Relaxed structures: C10H12O8

Hydrostatic pressure was applied to C10H12O8. The atoms and the lattice relaxed at each pressure.

C10H12O8 (P-1), relaxed in r2SCAN+D3(BJ):
{"group": "P-1", "cell": {"a": 4.908, "b": 7.201, "c": 8.591, "alpha": 107.21, "beta": 101.75, "gamma": 92.06}, "sites": [["C", "2i", 0.0844, 0.1809, 0.7128], ["C", "2i", 0.2231, 0.7731, 0.9152], ["C", "2i", 0.2655, 0.6308, 0.3679], ["C", "2i", 0.4257, 0.577, 0.5124], ["C", "2i", 0.4262, 0.711, 0.6836], ["H", "2i", 0.0365, 0.7165, 0.9419], ["H", "2i", 0.0434, 0.9097, 0.2426], ["H", "2i", 0.1863, 0.3109, 0.8131], ["H", "2i", 0.2205, 0.9269, 0.9253], ["H", "2i", 0.2367, 0.0975, 0.6548], ["H", "2i", 0.4095, 0.7521, 0.9988], ["O", "2i", 0.0933, 0.7629, 0.4181], ["O", "2i", 0.2224, 0.6578, 0.7459], ["O", "2i", 0.2891, 0.563, 0.225], ["O", "2i", 0.4085, 0.1446, 0.2507]]}

C10H12O8 (P-1), relaxed in rVV10:
{"group": "P-1", "cell": {"a": 4.892, "b": 7.193, "c": 8.593, "alpha": 106.74, "beta": 102.11, "gamma": 92.42}, "sites": [["C", "2i", 0.0888, 0.1739, 0.7145], ["C", "2i", 0.2232, 0.7699, 0.918], ["C", "2i", 0.2656, 0.6343, 0.3672], ["C", "2i", 0.4263, 0.578, 0.5123], ["C", "2i", 0.4283, 0.7108, 0.6842], ["H", "2i", 0.034, 0.7107, 0.9431], ["H", "2i", 0.0401, 0.9183, 0.2407], ["H", "2i", 0.194, 0.3044, 0.8152], ["H", "2i", 0.2212, 0.9249, 0.9288], ["H", "2i", 0.2408, 0.0905, 0.6554], ["H", "2i", 0.4114, 0.7473, 0.0022], ["O", "2i", 0.0917, 0.7676, 0.4179], ["O", "2i", 0.2214, 0.6552, 0.7466], ["O", "2i", 0.2885, 0.5679, 0.2232], ["O", "2i", 0.4036, 0.1427, 0.2486]]}

C10H12O8 (P-1), at 1.5 GPa, relaxed in r2SCAN+D3(BJ):
{"group": "P-1", "cell": {"a": 4.728, "b": 6.951, "c": 8.408, "alpha": 106.74, "beta": 100.94, "gamma": 92.4}, "sites": [["C", "2i", 0.1109, 0.1764, 0.7148], ["C", "2i", 0.2208, 0.779, 0.9247], ["C", "2i", 0.2573, 0.634, 0.3657], ["C", "2i", 0.4238, 0.5798, 0.5123], ["C", "2i", 0.4265, 0.7173, 0.6859], ["H", "2i", 0.015, 0.9279, 0.2446], ["H", "2i", 0.0278, 0.7209, 0.9539], ["H", "2i", 0.2012, 0.3111, 0.8192], ["H", "2i", 0.2227, 0.9387, 0.9376], ["H", "2i", 0.2796, 0.1025, 0.6574], ["H", "2i", 0.4133, 0.7519, 0.0057], ["O", "2i", 0.0751, 0.767, 0.4175], ["O", "2i", 0.2146, 0.6638, 0.7511], ["O", "2i", 0.2846, 0.5657, 0.2205], ["O", "2i", 0.3993, 0.1353, 0.2484]]}

C10H12O8 (P-1), at 1.5 GPa, relaxed in rVV10:
{"group": "P-1", "cell": {"a": 4.724, "b": 6.991, "c": 8.439, "alpha": 106.5, "beta": 101.21, "gamma": 92.58}, "sites": [["C", "2i", 0.1123, 0.1703, 0.7154], ["C", "2i", 0.2181, 0.7748, 0.9261], ["C", "2i", 0.2589, 0.6369, 0.3657], ["C", "2i", 0.4244, 0.5802, 0.5123], ["C", "2i", 0.4273, 0.7162, 0.6862], ["H", "2i", 0.016, 0.9348, 0.245], ["H", "2i", 0.0205, 0.7169, 0.9528], ["H", "2i", 0.2049, 0.3043, 0.8206], ["H", "2i", 0.2243, 0.9351, 0.9405], ["H", "2i", 0.2811, 0.0966, 0.6573], ["H", "2i", 0.4092, 0.7444, 0.0079], ["O", "2i", 0.0755, 0.771, 0.418], ["O", "2i", 0.2125, 0.6607, 0.751], ["O", "2i", 0.286, 0.5701, 0.2196], ["O", "2i", 0.3965, 0.1353, 0.2467]]}

C10H12O8 (P-1), at 1.5 GPa, relaxed in HSE06+D3(BJ):
{"group": "P-1", "cell": {"a": 4.77, "b": 7.04, "c": 8.412, "alpha": 106.65, "beta": 101.26, "gamma": 92.28}, "sites": [["C", "2i", 0.1007, 0.1763, 0.713], ["C", "2i", 0.2245, 0.7761, 0.9219], ["C", "2i", 0.2592, 0.6334, 0.3658], ["C", "2i", 0.4258, 0.5789, 0.5123], ["C", "2i", 0.4289, 0.7154, 0.6856], ["H", "2i", 0.025, 0.9245, 0.2451], ["H", "2i", 0.0325, 0.7191, 0.9505], ["H", "2i", 0.197, 0.3076, 0.8175], ["H", "2i", 0.2245, 0.9336, 0.9338], ["H", "2i", 0.2641, 0.0997, 0.6547], ["H", "2i", 0.414, 0.7518, 0.0061], ["O", "2i", 0.0818, 0.7652, 0.417], ["O", "2i", 0.2224, 0.662, 0.7512], ["O", "2i", 0.2848, 0.5656, 0.2215], ["O", "2i", 0.4014, 0.1385, 0.2502]]}

C10H12O8 (P-1), at 3 GPa, relaxed in r2SCAN+D3(BJ):
{"group": "P-1", "cell": {"a": 4.641, "b": 6.785, "c": 8.292, "alpha": 106.23, "beta": 100.27, "gamma": 92.74}, "sites": [["C", "2i", 0.1259, 0.174, 0.7147], ["C", "2i", 0.2213, 0.7819, 0.9297], ["C", "2i", 0.2526, 0.6355, 0.3645], ["C", "2i", 0.4235, 0.5817, 0.5121], ["C", "2i", 0.4285, 0.7215, 0.6868], ["H", "2i", 0.0029, 0.0622, 0.7546], ["H", "2i", 0.0253, 0.7223, 0.9612], ["H", "2i", 0.2106, 0.3116, 0.8203], ["H", "2i", 0.2258, 0.9456, 0.9444], ["H", "2i", 0.3016, 0.1052, 0.6564], ["H", "2i", 0.4166, 0.751, 0.0086], ["O", "2i", 0.0668, 0.77, 0.4179], ["O", "2i", 0.2119, 0.6676, 0.7538], ["O", "2i", 0.2797, 0.5658, 0.2176], ["O", "2i", 0.3914, 0.1297, 0.2478]]}

C10H12O8 (P-1), at 3 GPa, relaxed in rVV10:
{"group": "P-1", "cell": {"a": 4.636, "b": 6.849, "c": 8.34, "alpha": 106.21, "beta": 100.72, "gamma": 92.85}, "sites": [["C", "2i", 0.1261, 0.1686, 0.7161], ["C", "2i", 0.2185, 0.7775, 0.9304], ["C", "2i", 0.2549, 0.6381, 0.3643], ["C", "2i", 0.424, 0.5819, 0.512], ["C", "2i", 0.4288, 0.7199, 0.687], ["H", "2i", 0.0001, 0.9433, 0.2457], ["H", "2i", 0.0203, 0.7165, 0.9599], ["H", "2i", 0.2127, 0.3054, 0.8229], ["H", "2i", 0.2234, 0.9411, 0.9463], ["H", "2i", 0.3027, 0.1003, 0.6579], ["H", "2i", 0.4154, 0.7457, 0.0097], ["O", "2i", 0.0678, 0.7737, 0.4179], ["O", "2i", 0.209, 0.6644, 0.7529], ["O", "2i", 0.2821, 0.5698, 0.2167], ["O", "2i", 0.3889, 0.1305, 0.2456]]}

C10H12O8 (P-1), at 3 GPa, relaxed in HSE06+D3(BJ):
{"group": "P-1", "cell": {"a": 4.665, "b": 6.864, "c": 8.288, "alpha": 106.21, "beta": 100.61, "gamma": 92.67}, "sites": [["C", "2i", 0.1172, 0.1739, 0.7139], ["C", "2i", 0.2234, 0.7792, 0.9276], ["C", "2i", 0.254, 0.6351, 0.3645], ["C", "2i", 0.4249, 0.5807, 0.5122], ["C", "2i", 0.4299, 0.7195, 0.6869], ["H", "2i", 0.0072, 0.9346, 0.2455], ["H", "2i", 0.0275, 0.721, 0.9581], ["H", "2i", 0.2074, 0.3084, 0.8202], ["H", "2i", 0.2271, 0.9409, 0.9416], ["H", "2i", 0.2892, 0.1024, 0.6554], ["H", "2i", 0.4161, 0.7505, 0.0097], ["O", "2i", 0.0712, 0.7679, 0.417], ["O", "2i", 0.2177, 0.6657, 0.7541], ["O", "2i", 0.2809, 0.5665, 0.2184], ["O", "2i", 0.3938, 0.1328, 0.2489]]}

C10H12O8 (P-1), at 4.5 GPa, relaxed in r2SCAN+D3(BJ):
{"group": "P-1", "cell": {"a": 4.592, "b": 6.646, "c": 8.19, "alpha": 105.7, "beta": 99.54, "gamma": 93.14}, "sites": [["C", "2i", 0.1368, 0.1733, 0.7139], ["C", "2i", 0.2223, 0.7851, 0.9335], ["C", "2i", 0.249, 0.6357, 0.3632], ["C", "2i", 0.4236, 0.5832, 0.5117], ["C", "2i", 0.4311, 0.7255, 0.687], ["H", "2i", 0.0172, 0.0563, 0.7547], ["H", "2i", 0.0246, 0.7244, 0.9669], ["H", "2i", 0.2185, 0.3135, 0.8198], ["H", "2i", 0.2292, 0.9521, 0.949], ["H", "2i", 0.3155, 0.1078, 0.6536], ["H", "2i", 0.4188, 0.7513, 0.0108], ["O", "2i", 0.0614, 0.7716, 0.4184], ["O", "2i", 0.2112, 0.6715, 0.7559], ["O", "2i", 0.2747, 0.5642, 0.2147], ["O", "2i", 0.3846, 0.1247, 0.2486]]}

C10H12O8 (P-1), at 4.5 GPa, relaxed in rVV10:
{"group": "P-1", "cell": {"a": 4.583, "b": 6.729, "c": 8.237, "alpha": 105.79, "beta": 99.89, "gamma": 93.24}, "sites": [["C", "2i", 0.137, 0.169, 0.715], ["C", "2i", 0.2194, 0.7821, 0.9344], ["C", "2i", 0.2512, 0.6375, 0.3629], ["C", "2i", 0.4242, 0.5833, 0.5116], ["C", "2i", 0.4314, 0.724, 0.6872], ["H", "2i", 0.0139, 0.0527, 0.7546], ["H", "2i", 0.0198, 0.7199, 0.9663], ["H", "2i", 0.2215, 0.3081, 0.8218], ["H", "2i", 0.2248, 0.9482, 0.95], ["H", "2i", 0.3161, 0.1031, 0.6544], ["H", "2i", 0.4182, 0.7493, 0.0125], ["O", "2i", 0.0627, 0.7746, 0.4185], ["O", "2i", 0.209, 0.6685, 0.7556], ["O", "2i", 0.2767, 0.5669, 0.2136], ["O", "2i", 0.3829, 0.1251, 0.2472]]}

C10H12O8 (P-1), at 4.5 GPa, relaxed in HSE06+D3(BJ):
{"group": "P-1", "cell": {"a": 4.602, "b": 6.726, "c": 8.183, "alpha": 105.77, "beta": 99.9, "gamma": 93.03}, "sites": [["C", "2i", 0.1293, 0.1732, 0.7135], ["C", "2i", 0.2232, 0.7831, 0.9317], ["C", "2i", 0.2501, 0.6354, 0.3631], ["C", "2i", 0.4247, 0.5822, 0.5118], ["C", "2i", 0.4317, 0.7235, 0.6873], ["H", "2i", 0.0077, 0.0595, 0.7548], ["H", "2i", 0.0256, 0.7233, 0.9645], ["H", "2i", 0.2165, 0.3104, 0.8201], ["H", "2i", 0.2279, 0.9479, 0.9462], ["H", "2i", 0.3054, 0.1048, 0.6533], ["H", "2i", 0.4183, 0.7525, 0.0124], ["O", "2i", 0.0652, 0.7696, 0.4173], ["O", "2i", 0.2159, 0.6696, 0.7564], ["O", "2i", 0.2762, 0.565, 0.2153], ["O", "2i", 0.3877, 0.1274, 0.2494]]}

C10H12O8 (P-1), at 6 GPa, relaxed in r2SCAN+D3(BJ):
{"group": "P-1", "cell": {"a": 4.565, "b": 6.52, "c": 8.091, "alpha": 105.1, "beta": 98.69, "gamma": 93.56}, "sites": [["C", "2i", 0.1459, 0.1738, 0.7122], ["C", "2i", 0.2243, 0.7888, 0.9369], ["C", "2i", 0.2455, 0.6349, 0.3619], ["C", "2i", 0.4239, 0.5845, 0.5112], ["C", "2i", 0.4341, 0.7297, 0.6867], ["H", "2i", 0.0254, 0.727, 0.9724], ["H", "2i", 0.0302, 0.0523, 0.7546], ["H", "2i", 0.226, 0.3161, 0.8179], ["H", "2i", 0.233, 0.9587, 0.9527], ["H", "2i", 0.3256, 0.1107, 0.649], ["H", "2i", 0.4207, 0.7525, 0.0129], ["O", "2i", 0.0571, 0.7719, 0.4191], ["O", "2i", 0.2123, 0.6757, 0.758], ["O", "2i", 0.2693, 0.5612, 0.2119], ["O", "2i", 0.3786, 0.1194, 0.2508]]}

C10H12O8 (P-1), at 6 GPa, relaxed in rVV10:
{"group": "P-1", "cell": {"a": 4.553, "b": 6.614, "c": 8.144, "alpha": 105.3, "beta": 99.14, "gamma": 93.6}, "sites": [["C", "2i", 0.146, 0.1697, 0.7137], ["C", "2i", 0.2214, 0.7861, 0.9377], ["C", "2i", 0.2476, 0.6366, 0.3616], ["C", "2i", 0.4244, 0.5845, 0.5111], ["C", "2i", 0.4342, 0.7279, 0.6869], ["H", "2i", 0.0208, 0.7228, 0.9717], ["H", "2i", 0.0262, 0.0495, 0.7548], ["H", "2i", 0.2279, 0.9548, 0.9533], ["H", "2i", 0.2289, 0.311, 0.8203], ["H", "2i", 0.3264, 0.1059, 0.6507], ["H", "2i", 0.4207, 0.7515, 0.0146], ["O", "2i", 0.0582, 0.7747, 0.419], ["O", "2i", 0.2099, 0.6725, 0.7577], ["O", "2i", 0.2713, 0.5638, 0.2108], ["O", "2i", 0.3771, 0.1203, 0.2491]]}

C10H12O8 (P-1), at 6 GPa, relaxed in HSE06+D3(BJ):
{"group": "P-1", "cell": {"a": 4.565, "b": 6.596, "c": 8.085, "alpha": 105.23, "beta": 99.08, "gamma": 93.41}, "sites": [["C", "2i", 0.1395, 0.1734, 0.7123], ["C", "2i", 0.2243, 0.7869, 0.9353], ["C", "2i", 0.2464, 0.6349, 0.3618], ["C", "2i", 0.4248, 0.5836, 0.5113], ["C", "2i", 0.4342, 0.7276, 0.6872], ["H", "2i", 0.0213, 0.055, 0.7549], ["H", "2i", 0.0254, 0.726, 0.9701], ["H", "2i", 0.2244, 0.3129, 0.8189], ["H", "2i", 0.2309, 0.9547, 0.9502], ["H", "2i", 0.3176, 0.1076, 0.6497], ["H", "2i", 0.4199, 0.7537, 0.0145], ["O", "2i", 0.0598, 0.7701, 0.4178], ["O", "2i", 0.2159, 0.6737, 0.7585], ["O", "2i", 0.271, 0.5625, 0.2126], ["O", "2i", 0.3818, 0.1223, 0.2509]]}
